Crystal record: ScPS2 (Cm)

This crystal was built from ScBiS2 (P1) by replacing Bi by P.

PBEsol: plane-wave DFT (our DFT code), gave the structure
HSE06: hybrid DFT (VASP), relaxed for itself
PET-MAD-S 1.6: machine-learned potential, relaxed for itself

Computing times, on virtual CPUs of a shared AMD EPYC server
Method | k-points | One run
PBEsol (our DFT code) | 7×4×3 | 36 s on 1 CPU
r2SCAN (our DFT code) | 7×4×3 | 40 s on 1 CPU
MGGAC (VASP) | 7×4×3 | not given
r2SCANh (VASP) | 4×2×2 | not given
HSE06 (VASP) | 4×3×2 | not given
PET-MAD-S 1.6 | n/a | under 1 s on 1 CPU
One run is the wall time to compute the 8-atom cell from scratch, at fixed geometry with those k-points, plus any analysis of its bands, orbitals and charges, which differs between methods. Semilocal runs correct the energies, forces and stresses of HSE06 (VASP) for a coarse k-mesh, and a single run's time leaves them out.

An atom moved by 0.8 Å as the cell relaxed, so its bonds may not be those that it was built with. The formation energy's elemental references include orthorhombic P and the S8 molecule. The HSE06 k-mesh is coarse, which can put its gap about 0.1 eV off.

{"space_group": "Cm (No. 8)", "abc_angstrom": [15.681, 3.57, 6.464], "angles": [90, 98.05, 90], "sites": [["S", "2a", 0.0497, 0, 0.0636], ["S", "2a", 0.2352, 0, 0.7956], ["S", "2a", 0.5449, 0, 0.613], ["S", "2a", 0.7231, 0, 0.3217], ["Sc", "2a", 0.1374, 0, 0.454], ["Sc", "2a", 0.6567, 0, 0.9539], ["P", "2a", 0.9191, 0, 0.9161], ["P", "2a", 0.4142, 0, 0.6833]]}

Sc has 6 S at 2.46 to 2.70 Å.

Property | PBEsol | HSE06 | PET-MAD-S 1.6
Band gap (eV) | 0.90 | 1.94 | n/a
Formation energy (eV/atom) | −1.182 | −1.271 | −1.340
Volume per atom (Å³) | 22.39 | 24.14 | 23.76
Bulk modulus (GPa) | 28 | n/a | 25
Harmonic-mean electron mass (m_e) | 0.441 | 0.420 | n/a

In PBEsol the gap is nearly direct; the valence edge is mainly P p and S p; the conduction edge is mainly P p and Sc d. LDA in the program GPAW has no result, as it didn't converge within the allowed steps.

At 0 K, PBEsol finds no imaginary vibration at the zone centre.